Relaxed structures: Sn3S4Se2

Biaxial strain was applied to Sn3S4Se2 in the (0001) plane. Positive strain is tensile. The atoms and the rest of the lattice relaxed, so that the only stress is the imposed one.

Sn3S4Se2 (P3m1), +1.2% biaxial strain in the (0001) plane, relaxed in PBE+D3(BJ) (GPAW):
{"group": "P3m1", "cell": {"a": 3.765, "c": 17.367}, "sites": [["S", "1b", "1/3", "2/3", 0.4194], ["S", "1c", "2/3", "1/3", 0.2533], ["S", "1c", "2/3", "1/3", 0.5763], ["S", "1c", "2/3", "1/3", 0.9141], ["Se", "1b", "1/3", "2/3", 0.0902], ["Se", "1b", "1/3", "2/3", 0.7522], ["Sn", "1a", 0, 0, 0.3366], ["Sn", "1a", 0, 0, 0.6599], ["Sn", "1a", 0, 0, 0.9979]]}

Sn3S4Se2 (P3m1), +2.4% biaxial strain in the (0001) plane, relaxed in PBE+D3(BJ) (GPAW):
{"group": "P3m1", "cell": {"a": 3.81, "c": 17.126}, "sites": [["S", "1b", "1/3", "2/3", 0.4198], ["S", "1c", "2/3", "1/3", 0.2534], ["S", "1c", "2/3", "1/3", 0.5758], ["S", "1c", "2/3", "1/3", 0.9138], ["Se", "1b", "1/3", "2/3", 0.0905], ["Se", "1b", "1/3", "2/3", 0.7523], ["Sn", "1a", 0, 0, 0.3369], ["Sn", "1a", 0, 0, 0.6597], ["Sn", "1a", 0, 0, 0.9979]]}

Sn3S4Se2 (P3m1), +3.6% biaxial strain in the (0001) plane, relaxed in PBE+D3(BJ) (GPAW):
{"group": "P3m1", "cell": {"a": 3.855, "c": 16.864}, "sites": [["S", "1b", "1/3", "2/3", 0.4204], ["S", "1c", "2/3", "1/3", 0.2533], ["S", "1c", "2/3", "1/3", 0.5751], ["S", "1c", "2/3", "1/3", 0.9133], ["Se", "1b", "1/3", "2/3", 0.0909], ["Se", "1b", "1/3", "2/3", 0.7525], ["Sn", "1a", 0, 0, 0.3372], ["Sn", "1a", 0, 0, 0.6594], ["Sn", "1a", 0, 0, 0.9978]]}

Sn3S4Se2 (P3m1), +3.6% biaxial strain in the (0001) plane, other dimensions held, relaxed in PBE+D3(BJ) (GPAW):
{"group": "P3m1", "cell": {"a": 3.855, "c": 17.581}, "sites": [["S", "1b", "1/3", "2/3", 0.417], ["S", "1c", "2/3", "1/3", 0.256], ["S", "1c", "2/3", "1/3", 0.5788], ["S", "1c", "2/3", "1/3", 0.9164], ["Se", "1b", "1/3", "2/3", 0.0875], ["Se", "1b", "1/3", "2/3", 0.7498], ["Sn", "1a", 0, 0, 0.3367], ["Sn", "1a", 0, 0, 0.66], ["Sn", "1a", 0, 0, 0.9978]]}
